Relaxed structures: Ni3AuO

In Ni3AuO, one O atom in 7 was replaced by N or Cl. All runs used one cell of 35 atoms, in which the atoms and the lattice relaxed.

Ni3AuO (started in Pm-3m), relaxed in HSE06:
{"group": "R-3m", "cell": {"a": 5.42, "c": 6.644}, "sites": [["Au", "3a", 0, 0, 0], ["Ni", "9e", 0, 0.5, 0], ["O", "3b", 0, 0, 0.5]]}

Ni3AuO (started in Pm-3m), relaxed in HISS:
{"group": "R-3m", "cell": {"a": 5.412, "c": 6.625}, "sites": [["Au", "3a", 0, 0, 0], ["Ni", "9e", 0, 0.5, 0], ["O", "3b", 0, 0, 0.5]]}

N substituting for O in Ni3AuO (Pm-3m), 1 in 7, relaxed in r2SCAN:
{"group": "R-3", "cell": {"a": 14.328, "c": 6.627}, "sites": [["Au", "3b", 0, 0, 0.5], ["Au", "18f", 0.0478, 0.8087, 0.1674], ["N", "3a", 0, 0, 0], ["Ni", "9d", 0, 0.5, 0.5], ["Ni", "18f", 0.0232, 0.9079, 0.8391], ["Ni", "18f", 0.0252, 0.4058, 0.834], ["Ni", "18f", 0.0706, 0.2131, 0.5003], ["O", "18f", 0.0481, 0.8081, 0.6638]]}

N substituting for O in Ni3AuO (Pm-3m), 1 in 7, relaxed in PBEsol:
{"group": "R-3", "cell": {"a": 14.244, "c": 6.593}, "sites": [["Au", "3b", 0, 0, 0.5], ["Au", "18f", 0.0478, 0.8089, 0.1672], ["N", "3a", 0, 0, 0], ["Ni", "9d", 0, 0.5, 0.5], ["Ni", "18f", 0.0232, 0.9078, 0.8387], ["Ni", "18f", 0.025, 0.4057, 0.8338], ["Ni", "18f", 0.0707, 0.213, 0.5001], ["O", "18f", 0.0481, 0.8085, 0.6646]]}

N substituting for O in Ni3AuO (Pm-3m), 1 in 7, relaxed in HSE06:
{"group": "R-3", "cell": {"a": 14.334, "c": 6.635}, "sites": [["Au", "3b", 0, 0, 0.5], ["Au", "18f", 0.0478, 0.8097, 0.1663], ["N", "3a", 0, 0, 0], ["Ni", "9d", 0, 0.5, 0.5], ["Ni", "18f", 0.0229, 0.9083, 0.8389], ["Ni", "18f", 0.0256, 0.405, 0.8358], ["Ni", "18f", 0.0705, 0.2138, 0.5007], ["O", "18f", 0.0489, 0.807, 0.6598]]}

N substituting for O in Ni3AuO (Pm-3m), 1 in 7, relaxed in HISS:
{"group": "R-3", "cell": {"a": 14.307, "c": 6.619}, "sites": [["Au", "3b", 0, 0, 0.5], ["Au", "18f", 0.0477, 0.8099, 0.1661], ["N", "3a", 0, 0, 0], ["Ni", "9d", 0, 0.5, 0.5], ["Ni", "18f", 0.0231, 0.9079, 0.8381], ["Ni", "18f", 0.025, 0.4048, 0.8355], ["Ni", "18f", 0.0708, 0.2141, 0.5005], ["O", "18f", 0.0486, 0.8076, 0.6613]]}

Cl substituting for O in Ni3AuO (Pm-3m), 1 in 7, relaxed in r2SCAN:
{"group": "R-3", "cell": {"a": 14.465, "c": 6.705}, "sites": [["Au", "3b", 0, 0, 0.5], ["Au", "18f", 0.0476, 0.8105, 0.1643], ["Cl", "3a", 0, 0, 0], ["Ni", "9d", 0, 0.5, 0.5], ["Ni", "18f", 0.0255, 0.4039, 0.8425], ["Ni", "18f", 0.0258, 0.8989, 0.8191], ["Ni", "18f", 0.0714, 0.2167, 0.5009], ["O", "18f", 0.0502, 0.8053, 0.6548]]}

Cl substituting for O in Ni3AuO (Pm-3m), 1 in 7, relaxed in PBEsol:
{"group": "R-3", "cell": {"a": 14.376, "c": 6.668}, "sites": [["Au", "3b", 0, 0, 0.5], ["Au", "18f", 0.0475, 0.8108, 0.164], ["Cl", "3a", 0, 0, 0], ["Ni", "9d", 0, 0.5, 0.5], ["Ni", "18f", 0.0255, 0.4038, 0.8425], ["Ni", "18f", 0.0259, 0.8993, 0.8189], ["Ni", "18f", 0.0714, 0.2166, 0.5004], ["O", "18f", 0.0505, 0.8054, 0.6548]]}

Cl substituting for O in Ni3AuO (Pm-3m), 1 in 7, relaxed in HSE06:
{"group": "R-3", "cell": {"a": 14.466, "c": 6.707}, "sites": [["Au", "3b", 0, 0, 0.5], ["Au", "18f", 0.0475, 0.8104, 0.1642], ["Cl", "3a", 0, 0, 0], ["Ni", "9d", 0, 0.5, 0.5], ["Ni", "18f", 0.0256, 0.9001, 0.8208], ["Ni", "18f", 0.0257, 0.4039, 0.8422], ["Ni", "18f", 0.0712, 0.2167, 0.5007], ["O", "18f", 0.0501, 0.8052, 0.6537]]}

Cl substituting for O in Ni3AuO (Pm-3m), 1 in 7, relaxed in HISS:
{"group": "R-3", "cell": {"a": 14.435, "c": 6.694}, "sites": [["Au", "3b", 0, 0, 0.5], ["Au", "18f", 0.0475, 0.8105, 0.1641], ["Cl", "3a", 0, 0, 0], ["Ni", "9d", 0, 0.5, 0.5], ["Ni", "18f", 0.0256, 0.9004, 0.8208], ["Ni", "18f", 0.0258, 0.4039, 0.8422], ["Ni", "18f", 0.0713, 0.2168, 0.5006], ["O", "18f", 0.0503, 0.8052, 0.6533]]}
